Crystal record: CsAcF4 (P4/mmm)

The starting structure is a calculated one from the Open Quantum Materials Database.

We optimised the atoms and lattice with plane-wave r2SCAN in our DFT code, keeping the symmetry. We then ran the hybrid HSE06 (our DFT code) on the result. For comparison we relaxed it with PBEsol (VASP) and PBEsol+SOC (our DFT code).

Computing times, on virtual CPUs of a shared AMD EPYC server
Method | k-points | One run
r2SCAN (our DFT code) | 7×7×4 | 27 s on 1 CPU
PBEsol (VASP) | 7×7×4 | not given
PBEsol+SOC (our DFT code) | 7×7×4 | 47 s on 1 CPU
TASK (VASP) | 7×7×4 | not given
rSCAN (VASP) | 7×7×4 | not given
HSEsol (our DFT code) | 4×4×2 | 49 s on 1 CPU
HSE06 (our DFT code) | 4×4×2 | 49 s on 1 CPU
HSE06+BSE (VASP) | 5×5×3 | not given
One run is the wall time to compute the 6-atom cell from scratch, at fixed geometry with those k-points, plus any analysis of its bands, orbitals and charges, which differs between methods. The time of a method with +BSE in its name includes its semilocal bands and screening, but not the run whose gap it borrows.

The crystal is tetragonal (P4/mmm). Its primitive cell in POSCAR format:
CsAcF4
1.0
0 3.008 -3.008
0 3.008 3.008
6.9981 0 0
F Cs Ac
4 1 1
Direct
0 0.5 0.3043
0 0.5 0.6957
0.5 0 0.3043
0.5 0 0.6957
0 0 0
0.5 0.5 0.5

Cs has 8 F at 3.01 Å; Ac has 8 F at 2.53 Å.

Band gap (eV): r2SCAN gives 6.73, HSE06 gives 8.05, PBEsol gives 6.17, PBEsol+SOC gives 6.16
Formation energy (eV/atom): r2SCAN gives −4.001, PBEsol gives −3.740, PBEsol+SOC gives −3.712
Volume per atom (Å³): r2SCAN gives 21.11, PBEsol gives 20.51, PBEsol+SOC gives 20.54
Mean static permittivity: r2SCAN gives 7.3, PBEsol gives 7.7
Bulk modulus (GPa): PBEsol gives 52, PBEsol+SOC gives 51
Harmonic-mean electron mass (m_e): r2SCAN gives 0.541, PBEsol gives 0.504, PBEsol+SOC gives 0.508
Mean electronic permittivity: r2SCAN gives 2.27, PBEsol gives 2.40

In r2SCAN the gap is indirect; the valence edge is mainly F p; the conduction edge is mainly Cs s. TASK in the program VASP disagrees on the harmonic-mean electron mass, giving 0.942 m_e. Excitons were added by the Bethe-Salpeter equation (HSE06+BSE, in VASP), on PBEsol bands moved rigidly to the gap of HSE06. The equation's k-mesh and limited bands can put its refractive index 5% off, or 10% near the absorption edge. HSE06's gap is often 1 to 3 eV too narrow in a wide-gap crystal, and about 1 eV in a thin film, which puts the excitons too low by as much, and an index up to 15% too high. In HSE06+BSE, the mean refractive index at 589 nm is 1.60.

At 0 K, r2SCAN finds no imaginary vibration at the zone centre.